Relaxed structures: SiGe2

In SiGe2, every Si atom was replaced by C or Sn. Each began in the structure of SiGe2, and the atoms and the lattice relaxed within its symmetry.

SiGe2 (C2221), relaxed in PBEsol (GPAW):
{"group": "C222_1", "cell": {"a": 8.259, "b": 8.286, "c": 6.837}, "sites": [["Ge", "4a", 0.091, 0.5, 0], ["Ge", "4b", 0, 0.0828, 0.75], ["Ge", "8c", 0.1034, 0.272, 0.4939], ["Si", "8c", 0.2288, 0.1007, 0.2458]]}

Ge2C (C2221), relaxed in r2SCAN (VASP):
{"group": "C222_1", "cell": {"a": 7.415, "b": 7.711, "c": 6.011}, "sites": [["C", "8c", 0.2284, 0.1199, 0.2745], ["Ge", "4a", 0.1055, 0.5, 0], ["Ge", "4b", 0, 0.0311, 0.75], ["Ge", "8c", 0.1257, 0.2722, 0.5185]]}

Ge2C (C2221), relaxed in PBEsol (GPAW):
{"group": "C222_1", "cell": {"a": 7.431, "b": 7.717, "c": 5.944}, "sites": [["C", "8c", 0.2275, 0.119, 0.2701], ["Ge", "4a", 0.1089, 0.5, 0], ["Ge", "4b", 0, 0.0325, 0.75], ["Ge", "8c", 0.1258, 0.2749, 0.5135]]}

SnGe2 (C2221), relaxed in r2SCAN (VASP):
{"group": "C222_1", "cell": {"a": 8.737, "b": 8.877, "c": 7.489}, "sites": [["Ge", "4a", 0.1042, 0, 0], ["Ge", "4b", 0, 0.421, 0.25], ["Ge", "8c", 0.2273, 0.4081, 0.746], ["Sn", "8c", 0.0956, 0.2277, 0.5]]}

SnGe2 (C2221), relaxed in PBEsol (GPAW):
{"group": "C222_1", "cell": {"a": 8.703, "b": 8.807, "c": 7.339}, "sites": [["Ge", "4a", 0.1069, 0, 0], ["Ge", "4b", 0, 0.416, 0.25], ["Ge", "8c", 0.2293, 0.4126, 0.7592], ["Sn", "8c", 0.0938, 0.2285, 0.5136]]}
